Li4CoCuIn2 (R3m)

The starting structure is that of Li2PtIn (F-43m), with Pt replaced by equal parts of Co and Cu in one ordered arrangement.

How was it computed?
We optimised the atoms and lattice with plane-wave PBEsol, keeping the symmetry. For comparison we relaxed it with the machine-learned potential MACE-MPA-0.

Computing times, on virtual CPUs of a shared Intel Xeon (Granite Rapids) server
Method | k-points | One run
PBEsol | 10×10×10 | 85 s on 6 CPUs
MACE-MPA-0 | n/a | under 1 s on 1 CPU
One run is the wall time to compute the 8-atom cell from scratch, at fixed geometry with those k-points, plus any analysis of its bands, orbitals and charges, which differs between methods.

The density of states is a broadened average over interpolated bands, and can be 20% or more from the value at the Fermi level itself. The spins were started parallel, and another order may lie lower. The k-mesh alone can make changes of about 3% in the density of states, so its trend here is hardly resolved.

What does the calculation predict?
Property | PBEsol | MACE-MPA-0
Formation energy (eV/atom) | −0.111 | −0.118
Spin moment per atom (μB) | 0.03 | n/a
Volume per atom (Å³) | 14.65 | 15.57
Bulk modulus (GPa) | n/a | 47
Density of states at E_F (states/eV per atom) | 0.53 | n/a

It has no band gap in PBEsol.

What is known of its stability?
At 0 K, MACE-MPA-0 finds no imaginary vibration in a supercell of 32 atoms.

Where are the atoms?
data_Li4CoCuIn2
_symmetry_space_group_name_H-M 'R3m'
_symmetry_Int_Tables_number 160
_cell_length_a 4.346
_cell_length_b 4.346
_cell_length_c 21.503
_cell_angle_alpha 90
_cell_angle_beta 90
_cell_angle_gamma 120
loop_
_atom_site_label
_atom_site_fract_x
_atom_site_fract_y
_atom_site_fract_z
Li1 0 0 0.7494
Li2 0 0 0.3749
Li3 0 0 0.2502
Li4 0 0 0.8752
Co1 0 0 0
Cu1 0 0 0.5006
In1 0 0 0.1214
In2 0 0 0.6283